Relaxed structures: Na2CuF4

Biaxial strain was applied to Na2CuF4 in the (010) plane. Positive strain is tensile. The atoms and the rest of the lattice relaxed, so that the only stress is the imposed one.

Na2CuF4 (P21/c), spin-polarized, relaxed in vdW-DF (SIESTA):
{"group": "P2_1/c", "cell": {"a": 3.404, "b": 9.492, "c": 5.788, "beta": 92.96}, "sites": [["Cu", "2a", 0, 0, 0], ["F", "4e", 0.0125, 0.6931, 0.6246], ["F", "4e", 0.4249, 0.0499, 0.238], ["Na", "4e", 0.4815, 0.1826, 0.5852]]}

Na2CuF4 (P21/c), -1.2% biaxial strain in the (010) plane, spin-polarized, relaxed in r2SCAN (VASP):
{"group": "P2_1/c", "cell": {"a": 3.218, "b": 9.31, "c": 5.503, "beta": 92.18}, "sites": [["Cu", "2a", 0, 0, 0], ["F", "4e", 0.0094, 0.6913, 0.6252], ["F", "4e", 0.43, 0.0488, 0.2392], ["Na", "4e", 0.4855, 0.1812, 0.5808]]}

Na2CuF4 (P21/c), -1.2% biaxial strain in the (010) plane, spin-polarized, relaxed in PBEsol (GPAW):
{"group": "P2_1/c", "cell": {"a": 3.265, "b": 9.347, "c": 5.574, "beta": 92.71}, "sites": [["Cu", "2a", 0, 0, 0], ["F", "4e", 0.0117, 0.6914, 0.6238], ["F", "4e", 0.4243, 0.0492, 0.2385], ["Na", "4e", 0.4821, 0.1815, 0.5833]]}

Na2CuF4 (P21/c), -1.2% biaxial strain in the (010) plane, spin-polarized, relaxed in vdW-DF (SIESTA):
{"group": "P2_1/c", "cell": {"a": 3.363, "b": 9.6, "c": 5.719, "beta": 93.0}, "sites": [["Cu", "2a", 0, 0, 0], ["F", "4e", 0.0123, 0.6918, 0.6251], ["F", "4e", 0.4286, 0.0492, 0.2401], ["Na", "4e", 0.4807, 0.1819, 0.5836]]}

Na2CuF4 (P21/c), +1.2% biaxial strain in the (010) plane, spin-polarized, relaxed in r2SCAN (VASP):
{"group": "P2_1/c", "cell": {"a": 3.296, "b": 9.077, "c": 5.637, "beta": 92.18}, "sites": [["Cu", "2a", 0, 0, 0], ["F", "4e", 0.012, 0.6939, 0.627], ["F", "4e", 0.4272, 0.051, 0.2328], ["Na", "4e", 0.4828, 0.1832, 0.5829]]}

Na2CuF4 (P21/c), +1.2% biaxial strain in the (010) plane, spin-polarized, relaxed in PBEsol (GPAW):
{"group": "P2_1/c", "cell": {"a": 3.344, "b": 9.12, "c": 5.709, "beta": 92.71}, "sites": [["Cu", "2a", 0, 0, 0], ["F", "4e", 0.0131, 0.6943, 0.6237], ["F", "4e", 0.4189, 0.0508, 0.2329], ["Na", "4e", 0.4822, 0.1836, 0.587]]}

Na2CuF4 (P21/c), +1.2% biaxial strain in the (010) plane, spin-polarized, relaxed in vdW-DF (SIESTA):
{"group": "P2_1/c", "cell": {"a": 3.444, "b": 9.391, "c": 5.858, "beta": 93.0}, "sites": [["Cu", "2a", 0, 0, 0], ["F", "4e", 0.0132, 0.6942, 0.6249], ["F", "4e", 0.4233, 0.0505, 0.2355], ["Na", "4e", 0.4809, 0.1839, 0.5858]]}

Na2CuF4 (P21/c), +2.4% biaxial strain in the (010) plane, spin-polarized, relaxed in r2SCAN (VASP):
{"group": "P2_1/c", "cell": {"a": 3.335, "b": 8.979, "c": 5.703, "beta": 92.18}, "sites": [["Cu", "2a", 0, 0, 0], ["F", "4e", 0.0126, 0.6953, 0.6262], ["F", "4e", 0.4251, 0.0513, 0.23], ["Na", "4e", 0.4825, 0.1833, 0.5841]]}

Na2CuF4 (P21/c), +2.4% biaxial strain in the (010) plane, spin-polarized, relaxed in PBEsol (GPAW):
{"group": "P2_1/c", "cell": {"a": 3.384, "b": 9.02, "c": 5.777, "beta": 92.71}, "sites": [["Cu", "2a", 0, 0, 0], ["F", "4e", 0.0142, 0.6962, 0.6218], ["F", "4e", 0.4162, 0.0509, 0.2303], ["Na", "4e", 0.4823, 0.1847, 0.5898]]}

Na2CuF4 (P21/c), +2.4% biaxial strain in the (010) plane, spin-polarized, relaxed in vdW-DF (SIESTA):
{"group": "P2_1/c", "cell": {"a": 3.485, "b": 9.292, "c": 5.928, "beta": 93.0}, "sites": [["Cu", "2a", 0, 0, 0], ["F", "4e", 0.0146, 0.6962, 0.6208], ["F", "4e", 0.4208, 0.0504, 0.2336], ["Na", "4e", 0.4819, 0.1848, 0.5908]]}

Na2CuF4 (P21/c), +2.4% biaxial strain in the (010) plane, other dimensions held, spin-polarized, relaxed in r2SCAN (VASP):
{"group": "P2_1/c", "cell": {"a": 3.335, "b": 9.181, "c": 5.703, "beta": 92.18}, "sites": [["Cu", "2a", 0, 0, 0], ["F", "4e", 0.0113, 0.6924, 0.6253], ["F", "4e", 0.4204, 0.0507, 0.2315], ["Na", "4e", 0.4837, 0.1838, 0.5833]]}

Na2CuF4 (P21/c), +2.4% biaxial strain in the (010) plane, other dimensions held, spin-polarized, relaxed in PBEsol (GPAW):
{"group": "P2_1/c", "cell": {"a": 3.384, "b": 9.228, "c": 5.777, "beta": 92.71}, "sites": [["Cu", "2a", 0, 0, 0], ["F", "4e", 0.0136, 0.6929, 0.6212], ["F", "4e", 0.4111, 0.0504, 0.232], ["Na", "4e", 0.4811, 0.184, 0.5885]]}

Na2CuF4 (P21/c), +2.4% biaxial strain in the (010) plane, other dimensions held, spin-polarized, relaxed in vdW-DF (SIESTA):
{"group": "P2_1/c", "cell": {"a": 3.485, "b": 9.494, "c": 5.928, "beta": 93.0}, "sites": [["Cu", "2a", 0, 0, 0], ["F", "4e", 0.0123, 0.6931, 0.6218], ["F", "4e", 0.4157, 0.0498, 0.2351], ["Na", "4e", 0.482, 0.1836, 0.5879]]}
